Relaxed structures: BaGe6

One point defect at a time was put into BaGe6: Ge vacancy (site 2 of 3); B interstitial. The perfect cell has 28 atoms. Its lattice was held, and the atoms relaxed.

BaGe6 (P21/m), relaxed in r2SCAN:
{"group": "P2_1/m", "cell": {"a": 4.77, "b": 12.524, "c": 5.911, "beta": 113.8}, "sites": [["Ba", "2e", 0.2281, 0.75, 0.4573], ["Ge", "4f", 0.0564, 0.1473, 0.1119], ["Ge", "4f", 0.2516, 0.0375, 0.503], ["Ge", "4f", 0.4765, 0.0988, 0.9525]]}

BaGe6 (P21/m), relaxed in PBEsol:
{"group": "P2_1/m", "cell": {"a": 4.793, "b": 12.245, "c": 5.853, "beta": 114.17}, "sites": [["Ba", "2e", 0.2314, 0.75, 0.463], ["Ge", "4f", 0.0532, 0.1455, 0.106], ["Ge", "4f", 0.2514, 0.0363, 0.5028], ["Ge", "4f", 0.4768, 0.1022, 0.9534]]}

A neutral Ge vacancy (site 2 of 3) in BaGe6 (P21/m), 28-atom cell, relaxed in r2SCAN:
27
Lattice="-2.3851 5.4082 0 7.1554 5.4082 0 -4.7703 0 -12.524" pbc="T T T"
Ge -2.364 2.694 -12.037
Ge -0.007 8.102 -12.03
Ge 0.004 5.67 -11.32
Ge -4.754 5.695 -11.214
Ge -0.03 10.25 -10.698
Ge -2.338 4.798 -10.646
Ba -2.352 7.874 -9.337
Ba 2.423 7.957 -9.34
Ge 2.36 4.887 -8.166
Ge -2.335 4.78 -8.072
Ge -4.772 5.702 -7.465
Ge 0.061 5.854 -7.398
Ge -2.315 2.713 -6.605
Ge 0.087 8.314 -6.644
Ge 0.082 2.752 -5.76
Ge 1.939 9.954 -5.253
Ge 0.072 5.172 -4.977
Ge -2.33 5.978 -4.48
Ge 2.37 6.141 -4.47
Ba -2.54 2.926 -3.286
Ba 2.396 2.897 -3.14
Ge 0.024 0.619 -1.892
Ge 2.375 5.947 -1.906
Ge 4.789 5.117 -1.251
Ge -0.004 5.143 -1.151
Ge -0.017 2.705 -0.478
Ge 2.404 8.075 -0.513

A neutral Ge vacancy (site 2 of 3) in BaGe6 (P21/m), 28-atom cell, relaxed in PBEsol:
27
Lattice="-2.3965 5.34 0 7.1895 5.34 0 -4.793 0 -12.2454" pbc="T T T"
Ge -2.386 2.656 -11.786
Ge -0.007 8.013 -11.772
Ge -0.004 5.607 -10.999
Ge -4.781 5.608 -10.943
Ge 2.38 4.817 -10.465
Ge -2.373 4.773 -10.438
Ba -2.38 7.827 -9.132
Ba 2.413 7.874 -9.104
Ge -2.364 4.769 -7.883
Ge 2.373 4.819 -7.927
Ge -4.8 5.677 -7.333
Ge 0.032 5.745 -7.266
Ge -2.422 2.724 -6.404
Ge 0.122 8.162 -6.429
Ge 0.047 2.683 -5.691
Ge 2.167 9.857 -5.08
Ge 0.053 5.067 -4.819
Ge 2.43 6.085 -4.505
Ge -2.42 5.838 -4.435
Ba -2.462 2.839 -3.118
Ba 2.394 2.838 -3.092
Ge 2.402 5.877 -1.919
Ge -0.006 0.563 -1.842
Ge 0.003 5.093 -1.195
Ge 4.795 5.062 -1.23
Ge -0.011 2.665 -0.459
Ge 2.405 7.964 -0.491

A neutral B interstitial in BaGe6 (P21/m), 28-atom cell, relaxed in r2SCAN:
29
Lattice="-2.3851 5.4082 0 7.1554 5.4082 0 -4.7703 0 -12.524" pbc="T T T"
Ge -2.353 2.762 -12.152
Ge -0.048 8.02 -12.12
Ge -4.766 5.728 -11.309
Ge -0.19 5.68 -11.025
Ge 0.014 10.229 -10.787
Ge -2.551 4.739 -10.572
Ba 2.363 7.847 -9.408
Ba -2.41 7.913 -9.448
Ge 2.47 4.762 -8.209
Ge -2.472 4.794 -8.042
Ge 0.068 5.655 -7.667
Ge -4.805 5.554 -7.262
Ge -2.373 2.611 -6.759
Ge 0.078 8.068 -6.793
Ge 0.076 2.604 -5.937
Ge 2.449 8.12 -5.739
Ge 0.128 5.047 -5.234
Ge -2.16 5.898 -4.554
Ge 2.427 5.933 -4.48
Ge 2.562 10.285 -4.418
Ba -2.156 2.678 -3.251
Ba 2.26 2.963 -3.188
B 3.02 10.122 -2.233
Ge -2.29 5.83 -1.986
Ge 1.986 6.203 -1.998
Ge -0.064 4.946 -1.159
Ge 4.083 5.584 -0.94
Ge 2.499 8.446 -0.806
Ge 0.006 2.454 -0.42

A neutral B interstitial in BaGe6 (P21/m), 28-atom cell, relaxed in PBEsol:
29
Lattice="-2.3965 5.34 0 7.1895 5.34 0 -4.793 0 -12.2454" pbc="T T T"
Ge -2.319 2.762 -11.921
Ge -0.023 7.941 -11.845
Ge -4.761 5.686 -11.039
Ge -0.147 5.639 -10.68
Ge 0.011 10.175 -10.593
Ge -2.527 4.722 -10.34
Ba -2.421 7.845 -9.263
Ba 2.4 7.83 -9.176
Ge 2.451 4.735 -8.022
Ge -2.444 4.792 -7.804
Ge 0.064 5.584 -7.521
Ge -4.841 5.47 -7.136
Ge -2.372 2.584 -6.617
Ge 0.059 7.969 -6.627
Ge 0.05 2.575 -5.821
Ge 2.464 8.008 -5.658
Ge 0.119 4.997 -5.057
Ge -2.227 5.773 -4.503
Ge 2.496 5.795 -4.47
Ge 2.551 10.117 -4.285
Ba -2.16 2.627 -3.172
Ba 2.22 2.866 -3.13
B 3.01 9.957 -2.16
Ge 1.986 6.093 -1.998
Ge -2.341 5.718 -1.924
Ge -0.076 4.85 -1.165
Ge 4.08 5.517 -0.881
Ge 2.521 8.297 -0.775
Ge 0.022 2.385 -0.357
